Orthorhombic Ir5Ni3 from first principles

This crystal was modelled from Co5Ni3 (Cmmm) by replacing Co by Ir.

VASP relaxed the cell in r2SCAN, with PBE PAW potentials (Ni, Ir), a 500 eV cutoff, Gaussian smearing of 0.1 eV. A copy was also relaxed with the machine-learned potential SevenNet-0.

Computing times, on virtual CPUs of a shared Intel Xeon server
Method | k-points | One run
r2SCAN (VASP) | 7×7×10 | not given
r2SCAN (GPAW) | 7×7×10 | 5.2 min on 8 CPUs
MN15-L (VASP) | 7×7×10 | not given
SevenNet-0 | n/a | under 1 s on 1 CPU
One run is the wall time to compute the 8-atom cell from scratch, at fixed geometry with those k-points, plus any analysis of its bands, orbitals and charges, which differs between methods.

The properties listed below are for a state with no moment on Ni. The density of states is a broadened average over interpolated bands, and can be 20% or more from the value at the Fermi level itself.

{"space_group": "Cmmm (No. 65)", "abc_angstrom": [7.319, 7.568, 3.763], "angles": [90, 90, 90], "sites": [["Ir", "2a", 0, 0, 0], ["Ir", "4e", 0.25, 0.25, 0], ["Ir", "4h", 0.257, 0, 0.5], ["Ni", "2b", 0, 0.5, 0], ["Ni", "4j", 0, 0.2474, 0.5]]}

Property | Method and value
Formation energy (eV/atom) | r2SCAN gives 0.086, SevenNet-0 gives 0.033
Volume per atom (Å³) | r2SCAN gives 13.03, SevenNet-0 gives 13.27
Bulk modulus (GPa) | SevenNet-0 gives 300
Density of states at E_F (states/eV per atom) | r2SCAN gives 1.53

It has no band gap in r2SCAN, and the states at the Fermi level are mainly Ir d and Ni d.

At 0 K, SevenNet-0 finds no imaginary vibration in a supercell of 64 atoms. In r2SCAN it is unstable against its elements.